Relaxed structures: CrN

A uniaxial stress strained CrN along [100]. Positive strain is tensile. The atoms and the rest of the lattice relaxed, so that the only stress is the imposed one.

CrN (I4/mmm), -1% uniaxial strain along [100], spin-polarized, relaxed in PBEsol (VASP):
{"group": "Immm", "cell": {"a": 2.855, "b": 2.898, "c": 4.062}, "sites": [["Cr", "2a", 0, 0, 0], ["N", "2c", 0, 0, 0.5]]}

CrN (I4/mmm), -1% uniaxial strain along [100], spin-polarized, relaxed in r2SCAN (GPAW):
{"group": "Immm", "cell": {"a": 2.917, "b": 2.957, "c": 4.144}, "sites": [["Cr", "2a", 0, 0, 0], ["N", "2c", 0, 0, 0.5]]}

CrN (I4/mmm), -2% uniaxial strain along [100], spin-polarized, relaxed in PBEsol (VASP):
{"group": "Immm", "cell": {"a": 2.826, "b": 2.913, "c": 4.064}, "sites": [["Cr", "2a", 0, 0, 0], ["N", "2c", 0, 0, 0.5]]}

CrN (I4/mmm), -2% uniaxial strain along [100], spin-polarized, relaxed in r2SCAN (GPAW):
{"group": "Immm", "cell": {"a": 2.888, "b": 2.967, "c": 4.146}, "sites": [["Cr", "2a", 0, 0, 0], ["N", "2c", 0, 0, 0.5]]}

CrN (I4/mmm), -3% uniaxial strain along [100], spin-polarized, relaxed in PBEsol (VASP):
{"group": "Immm", "cell": {"a": 2.798, "b": 2.93, "c": 4.066}, "sites": [["Cr", "2a", 0, 0, 0], ["N", "2c", 0, 0, 0.5]]}

CrN (I4/mmm), -3% uniaxial strain along [100], spin-polarized, relaxed in r2SCAN (GPAW):
{"group": "Immm", "cell": {"a": 2.858, "b": 2.978, "c": 4.148}, "sites": [["Cr", "2a", 0, 0, 0], ["N", "2c", 0, 0, 0.5]]}

CrN (I4/mmm), -3% uniaxial strain along [100], other dimensions held, spin-polarized, relaxed in PBEsol (VASP):
{"group": "Immm", "cell": {"a": 2.798, "b": 2.884, "c": 4.059}, "sites": [["Cr", "2a", 0, 0, 0], ["N", "2c", 0, 0, 0.5]]}

CrN (I4/mmm), -3% uniaxial strain along [100], other dimensions held, spin-polarized, relaxed in r2SCAN (GPAW):
{"group": "Immm", "cell": {"a": 2.858, "b": 2.947, "c": 4.141}, "sites": [["Cr", "2a", 0, 0, 0], ["N", "2c", 0, 0, 0.5]]}
